Monoclinic Cu2ZnGeTe3Se from first principles

This crystal was built from Cu2ZnGeTe4 (I-42m) by replacing 25% of the Te by Se in an ordered pattern.

r2SCAN: meta-GGA DFT (VASP), gave the structure
PBEsol: plane-wave DFT (GPAW), relaxed for itself
PET-MAD-S 1.6: machine-learned potential, relaxed for itself

Computing times, on virtual CPUs of a shared Intel Xeon server
Method | k-points | One run
r2SCAN (VASP) | 8×8×8 | not given
PBEsol (GPAW) | 8×8×8 | 5.6 min on 8 CPUs
PET-MAD-S 1.6 | n/a | under 1 s on 1 CPU
One run is the wall time to compute the 8-atom cell from scratch, at fixed geometry with those k-points, plus any analysis of its bands, orbitals and charges, which differs between methods.

data_Cu2ZnGeTe3Se
_symmetry_space_group_name_H-M 'Cm'
_symmetry_Int_Tables_number 8
_cell_length_a 8.351
_cell_length_b 8.394
_cell_length_c 7.199
_cell_angle_alpha 90
_cell_angle_beta 125.14
_cell_angle_gamma 90
loop_
_atom_site_label
_atom_site_fract_x
_atom_site_fract_y
_atom_site_fract_z
Cu1 0.4964 0.2368 0.4893
Zn1 0.015 0 0.0103
Ge1 0.4921 0 0.0076
Se1 0.3816 0 0.2587
Te1 0.3694 0.2491 0.7373
Te2 0.8797 0 0.2702

Zn has 1 Se at 2.50 and 3 Te at 2.65 to 2.69 Å; Cu has 1 Se at 2.41 and 3 Te at 2.55 to 2.56 Å; Ge has 1 Se at 2.46 and 3 Te at 2.63 to 2.65 Å.

Method | Formation energy (eV/atom) | Volume per atom (Å³) | Bulk modulus (GPa)
r2SCAN | −0.275 | 25.79 | n/a
PBEsol | −0.187 | 25.23 | n/a
PET-MAD-S 1.6 | −0.284 | 25.82 | 54

It has no band gap in r2SCAN.

At 0 K, PET-MAD-S 1.6 finds no imaginary vibration in a supercell of 64 atoms. Its r2SCAN energy of mixing from Cu2ZnGeTe4 and Cu2ZnGeSe4 in the I-42m structure is +11 meV/atom.